Relaxed structures: HfZr4CN4

In HfZr4CN4, one N atom in 20 (site 2 of 4) was replaced by O, S or As. All runs used one cell of 50 atoms, in which the atoms and the lattice relaxed.

HfZr4CN4 (I4mm), relaxed in r2SCAN:
{"group": "I4mm", "cell": {"a": 3.252, "c": 23.007}, "sites": [["C", "2a", 0, 0, 0.1999], ["Hf", "2a", 0, 0, 0.9003], ["N", "2a", 0, 0, 0.4003], ["N", "2a", 0, 0, 0.5991], ["N", "2a", 0, 0, 0.8025], ["N", "2a", 0, 0, 0.9981], ["Zr", "2a", 0, 0, 0.1002], ["Zr", "2a", 0, 0, 0.2994], ["Zr", "2a", 0, 0, 0.5001], ["Zr", "2a", 0, 0, 0.7]]}

HfZr4CN4 (I4mm), relaxed in PBEsol:
{"group": "I4mm", "cell": {"a": 3.229, "c": 22.839}, "sites": [["C", "2a", 0, 0, 0.2], ["Hf", "2a", 0, 0, 0.9003], ["N", "2a", 0, 0, 0.4003], ["N", "2a", 0, 0, 0.5994], ["N", "2a", 0, 0, 0.802], ["N", "2a", 0, 0, 0.9984], ["Zr", "2a", 0, 0, 0.0999], ["Zr", "2a", 0, 0, 0.2997], ["Zr", "2a", 0, 0, 0.5], ["Zr", "2a", 0, 0, 0.7]]}

HfZr4CN4 (I4mm), relaxed in HSE06:
{"group": "I4mm", "cell": {"a": 3.239, "c": 22.907}, "sites": [["C", "2a", 0, 0, 0.1999], ["Hf", "2a", 0, 0, 0.9004], ["N", "2a", 0, 0, 0.4002], ["N", "2a", 0, 0, 0.5992], ["N", "2a", 0, 0, 0.8022], ["N", "2a", 0, 0, 0.9985], ["Zr", "2a", 0, 0, 0.1002], ["Zr", "2a", 0, 0, 0.2993], ["Zr", "2a", 0, 0, 0.5002], ["Zr", "2a", 0, 0, 0.6999]]}

HfZr4CN4 (I4mm), relaxed in HSEsol:
{"group": "I4mm", "cell": {"a": 3.22, "c": 22.775}, "sites": [["C", "2a", 0, 0, 0.1999], ["Hf", "2a", 0, 0, 0.9004], ["N", "2a", 0, 0, 0.4002], ["N", "2a", 0, 0, 0.5992], ["N", "2a", 0, 0, 0.8021], ["N", "2a", 0, 0, 0.9985], ["Zr", "2a", 0, 0, 0.1], ["Zr", "2a", 0, 0, 0.2995], ["Zr", "2a", 0, 0, 0.5], ["Zr", "2a", 0, 0, 0.7]]}

O substituting for N (site 2 of 4) in HfZr4CN4 (I4mm), 1 in 20, relaxed in r2SCAN:
{"group": "I4", "cell": {"a": 7.27, "c": 23.03}, "sites": [["C", "2a", 0, 0, 0.5997], ["C", "8c", 0.0996, 0.2992, 0.1004], ["Hf", "2a", 0, 0, 0.9002], ["Hf", "8c", 0.1008, 0.3006, 0.3993], ["N", "2a", 0, 0, 0.4004], ["N", "2a", 0, 0, 0.8024], ["N", "2a", 0, 0, 0.9977], ["N", "8c", 0.1, 0.2997, 0.3014], ["N", "8c", 0.1005, 0.3001, 0.9], ["N", "8c", 0.1005, 0.3003, 0.4973], ["N", "8c", 0.1008, 0.3019, 0.7007], ["O", "2a", 0, 0, 0.2013], ["Zr", "2a", 0, 0, 0.0973], ["Zr", "2a", 0, 0, 0.303], ["Zr", "2a", 0, 0, 0.5002], ["Zr", "2a", 0, 0, 0.6998], ["Zr", "8c", 0.1001, 0.3001, 0.5999], ["Zr", "8c", 0.1006, 0.3009, 0.0007], ["Zr", "8c", 0.1008, 0.3012, 0.8001], ["Zr", "8c", 0.1059, 0.3079, 0.1997]]}

O substituting for N (site 2 of 4) in HfZr4CN4 (I4mm), 1 in 20, relaxed in PBEsol:
{"group": "I4", "cell": {"a": 7.217, "c": 22.861}, "sites": [["C", "2a", 0, 0, 0.5997], ["C", "8c", 0.0996, 0.2993, 0.1003], ["Hf", "2a", 0, 0, 0.9003], ["Hf", "8c", 0.1006, 0.3006, 0.3994], ["N", "2a", 0, 0, 0.4001], ["N", "2a", 0, 0, 0.8021], ["N", "2a", 0, 0, 0.9982], ["N", "8c", 0.1001, 0.2998, 0.3013], ["N", "8c", 0.1004, 0.3, 0.8998], ["N", "8c", 0.1004, 0.3015, 0.7005], ["N", "8c", 0.1005, 0.3003, 0.4979], ["O", "2a", 0, 0, 0.2008], ["Zr", "2a", 0, 0, 0.0975], ["Zr", "2a", 0, 0, 0.3027], ["Zr", "2a", 0, 0, 0.4999], ["Zr", "2a", 0, 0, 0.7001], ["Zr", "8c", 0.1002, 0.3001, 0.5999], ["Zr", "8c", 0.1006, 0.3008, 0.0004], ["Zr", "8c", 0.1007, 0.301, 0.8001], ["Zr", "8c", 0.1051, 0.3071, 0.2]]}

O substituting for N (site 2 of 4) in HfZr4CN4 (I4mm), 1 in 20, relaxed in HSE06:
{"group": "I4", "cell": {"a": 7.239, "c": 22.928}, "sites": [["C", "2a", 0, 0, 0.5997], ["C", "8c", 0.0995, 0.2992, 0.1004], ["Hf", "2a", 0, 0, 0.9003], ["Hf", "8c", 0.1009, 0.3007, 0.3992], ["N", "2a", 0, 0, 0.4005], ["N", "2a", 0, 0, 0.802], ["N", "2a", 0, 0, 0.998], ["N", "8c", 0.1001, 0.3, 0.3011], ["N", "8c", 0.1006, 0.3002, 0.9], ["N", "8c", 0.1008, 0.3005, 0.4977], ["N", "8c", 0.1008, 0.3019, 0.7007], ["O", "2a", 0, 0, 0.2013], ["Zr", "2a", 0, 0, 0.0973], ["Zr", "2a", 0, 0, 0.3029], ["Zr", "2a", 0, 0, 0.5002], ["Zr", "2a", 0, 0, 0.6998], ["Zr", "8c", 0.1001, 0.3001, 0.6], ["Zr", "8c", 0.1009, 0.3011, 0.0008], ["Zr", "8c", 0.1012, 0.3014, 0.8], ["Zr", "8c", 0.1062, 0.308, 0.1997]]}

S substituting for N (site 2 of 4) in HfZr4CN4 (I4mm), 1 in 20, relaxed in r2SCAN:
{"group": "I4", "cell": {"a": 7.315, "c": 23.164}, "sites": [["C", "2a", 0, 0, 0.5996], ["C", "8c", 0.1, 0.3014, 0.0992], ["Hf", "2a", 0, 0, 0.9003], ["Hf", "8c", 0.1013, 0.3014, 0.4], ["N", "2a", 0, 0, 0.403], ["N", "2a", 0, 0, 0.8025], ["N", "2a", 0, 0, 0.996], ["N", "8c", 0.1002, 0.3023, 0.3026], ["N", "8c", 0.1007, 0.3004, 0.8999], ["N", "8c", 0.1011, 0.3008, 0.4974], ["N", "8c", 0.1059, 0.2983, 0.7007], ["S", "2a", 0, 0, 0.2009], ["Zr", "2a", 0, 0, 0.0929], ["Zr", "2a", 0, 0, 0.308], ["Zr", "2a", 0, 0, 0.5001], ["Zr", "2a", 0, 0, 0.6997], ["Zr", "8c", 0.1009, 0.2995, 0.5991], ["Zr", "8c", 0.1015, 0.3022, 0.0002], ["Zr", "8c", 0.1023, 0.3008, 0.8008], ["Zr", "8c", 0.1112, 0.32, 0.1994]]}

S substituting for N (site 2 of 4) in HfZr4CN4 (I4mm), 1 in 20, relaxed in PBEsol:
{"group": "I4", "cell": {"a": 7.261, "c": 22.987}, "sites": [["C", "2a", 0, 0, 0.5997], ["C", "8c", 0.0998, 0.3013, 0.0993], ["Hf", "2a", 0, 0, 0.9002], ["Hf", "8c", 0.1011, 0.3015, 0.4001], ["N", "2a", 0, 0, 0.4026], ["N", "2a", 0, 0, 0.8021], ["N", "2a", 0, 0, 0.9963], ["N", "8c", 0.1001, 0.3018, 0.3023], ["N", "8c", 0.1007, 0.3004, 0.8998], ["N", "8c", 0.101, 0.3006, 0.498], ["N", "8c", 0.1061, 0.298, 0.7005], ["S", "2a", 0, 0, 0.2004], ["Zr", "2a", 0, 0, 0.0929], ["Zr", "2a", 0, 0, 0.3075], ["Zr", "2a", 0, 0, 0.5], ["Zr", "2a", 0, 0, 0.7001], ["Zr", "8c", 0.101, 0.2995, 0.5991], ["Zr", "8c", 0.1013, 0.3021, 0.9998], ["Zr", "8c", 0.1021, 0.3005, 0.8007], ["Zr", "8c", 0.11, 0.3195, 0.1998]]}

S substituting for N (site 2 of 4) in HfZr4CN4 (I4mm), 1 in 20, relaxed in HSE06:
{"group": "I4", "cell": {"a": 7.284, "c": 23.057}, "sites": [["C", "2a", 0, 0, 0.5996], ["C", "8c", 0.0999, 0.3013, 0.0992], ["Hf", "2a", 0, 0, 0.9003], ["Hf", "8c", 0.1013, 0.3014, 0.4], ["N", "2a", 0, 0, 0.403], ["N", "2a", 0, 0, 0.8022], ["N", "2a", 0, 0, 0.9963], ["N", "8c", 0.1003, 0.3027, 0.3021], ["N", "8c", 0.1008, 0.3005, 0.9], ["N", "8c", 0.1014, 0.3011, 0.4978], ["N", "8c", 0.1058, 0.2986, 0.7007], ["S", "2a", 0, 0, 0.2007], ["Zr", "2a", 0, 0, 0.0929], ["Zr", "2a", 0, 0, 0.3078], ["Zr", "2a", 0, 0, 0.5001], ["Zr", "2a", 0, 0, 0.6999], ["Zr", "8c", 0.1009, 0.2995, 0.5992], ["Zr", "8c", 0.102, 0.3026, 0.0002], ["Zr", "8c", 0.1029, 0.3011, 0.8007], ["Zr", "8c", 0.1115, 0.3199, 0.1995]]}

As substituting for N (site 2 of 4) in HfZr4CN4 (I4mm), 1 in 20, relaxed in r2SCAN:
{"group": "I4", "cell": {"a": 7.336, "c": 23.205}, "sites": [["As", "2a", 0, 0, 0.2007], ["C", "2a", 0, 0, 0.5996], ["C", "8c", 0.1002, 0.3025, 0.0987], ["Hf", "2a", 0, 0, 0.9001], ["Hf", "8c", 0.1018, 0.3022, 0.4005], ["N", "2a", 0, 0, 0.4032], ["N", "2a", 0, 0, 0.8023], ["N", "2a", 0, 0, 0.9953], ["N", "8c", 0.1002, 0.3033, 0.3033], ["N", "8c", 0.1007, 0.3005, 0.8998], ["N", "8c", 0.1009, 0.3007, 0.4975], ["N", "8c", 0.1069, 0.2961, 0.7008], ["Zr", "2a", 0, 0, 0.092], ["Zr", "2a", 0, 0, 0.3085], ["Zr", "2a", 0, 0, 0.5003], ["Zr", "2a", 0, 0, 0.6996], ["Zr", "8c", 0.1014, 0.2993, 0.5987], ["Zr", "8c", 0.1016, 0.3025, 0], ["Zr", "8c", 0.1029, 0.3005, 0.8011], ["Zr", "8c", 0.1118, 0.3221, 0.1992]]}

As substituting for N (site 2 of 4) in HfZr4CN4 (I4mm), 1 in 20, relaxed in PBEsol:
{"group": "I4", "cell": {"a": 7.281, "c": 23.03}, "sites": [["As", "2a", 0, 0, 0.2003], ["C", "2a", 0, 0, 0.5998], ["C", "8c", 0.1, 0.3022, 0.0988], ["Hf", "2a", 0, 0, 0.9], ["Hf", "8c", 0.1015, 0.3021, 0.4005], ["N", "2a", 0, 0, 0.4031], ["N", "2a", 0, 0, 0.802], ["N", "2a", 0, 0, 0.9956], ["N", "8c", 0.1, 0.3027, 0.3029], ["N", "8c", 0.1007, 0.3005, 0.8997], ["N", "8c", 0.101, 0.3006, 0.498], ["N", "8c", 0.1073, 0.2961, 0.7006], ["Zr", "2a", 0, 0, 0.0918], ["Zr", "2a", 0, 0, 0.3083], ["Zr", "2a", 0, 0, 0.5002], ["Zr", "2a", 0, 0, 0.7001], ["Zr", "8c", 0.1015, 0.3026, 0.9996], ["Zr", "8c", 0.1016, 0.2993, 0.5988], ["Zr", "8c", 0.1028, 0.3002, 0.801], ["Zr", "8c", 0.111, 0.3223, 0.1998]]}

As substituting for N (site 2 of 4) in HfZr4CN4 (I4mm), 1 in 20, relaxed in HSE06:
{"group": "I4", "cell": {"a": 7.306, "c": 23.098}, "sites": [["As", "2a", 0, 0, 0.2005], ["C", "2a", 0, 0, 0.5996], ["C", "8c", 0.1002, 0.3024, 0.0987], ["Hf", "2a", 0, 0, 0.9002], ["Hf", "8c", 0.1019, 0.3022, 0.4004], ["N", "2a", 0, 0, 0.4032], ["N", "2a", 0, 0, 0.8019], ["N", "2a", 0, 0, 0.9957], ["N", "8c", 0.1003, 0.3037, 0.3029], ["N", "8c", 0.1008, 0.3006, 0.8999], ["N", "8c", 0.1012, 0.301, 0.4978], ["N", "8c", 0.107, 0.2966, 0.7008], ["Zr", "2a", 0, 0, 0.092], ["Zr", "2a", 0, 0, 0.3083], ["Zr", "2a", 0, 0, 0.5004], ["Zr", "2a", 0, 0, 0.6998], ["Zr", "8c", 0.1013, 0.2993, 0.5988], ["Zr", "8c", 0.102, 0.3029, 0], ["Zr", "8c", 0.1034, 0.3008, 0.801], ["Zr", "8c", 0.1123, 0.3221, 0.1994]]}

As substituting for N (site 2 of 4) in HfZr4CN4 (I4mm), 1 in 20, relaxed in HSEsol:
{"group": "I4", "cell": {"a": 7.263, "c": 22.96}, "sites": [["As", "2a", 0, 0, 0.2004], ["C", "2a", 0, 0, 0.5997], ["C", "8c", 0.1001, 0.3023, 0.0987], ["Hf", "2a", 0, 0, 0.9001], ["Hf", "8c", 0.1017, 0.3021, 0.4004], ["N", "2a", 0, 0, 0.4031], ["N", "2a", 0, 0, 0.8019], ["N", "2a", 0, 0, 0.9957], ["N", "8c", 0.1001, 0.3034, 0.3028], ["N", "8c", 0.1008, 0.3006, 0.8998], ["N", "8c", 0.1011, 0.3009, 0.4979], ["N", "8c", 0.1072, 0.2966, 0.7008], ["Zr", "2a", 0, 0, 0.0919], ["Zr", "2a", 0, 0, 0.3082], ["Zr", "2a", 0, 0, 0.5002], ["Zr", "2a", 0, 0, 0.7001], ["Zr", "8c", 0.1014, 0.2993, 0.5988], ["Zr", "8c", 0.1019, 0.3028, 0.9997], ["Zr", "8c", 0.1032, 0.3005, 0.801], ["Zr", "8c", 0.1117, 0.3221, 0.1997]]}
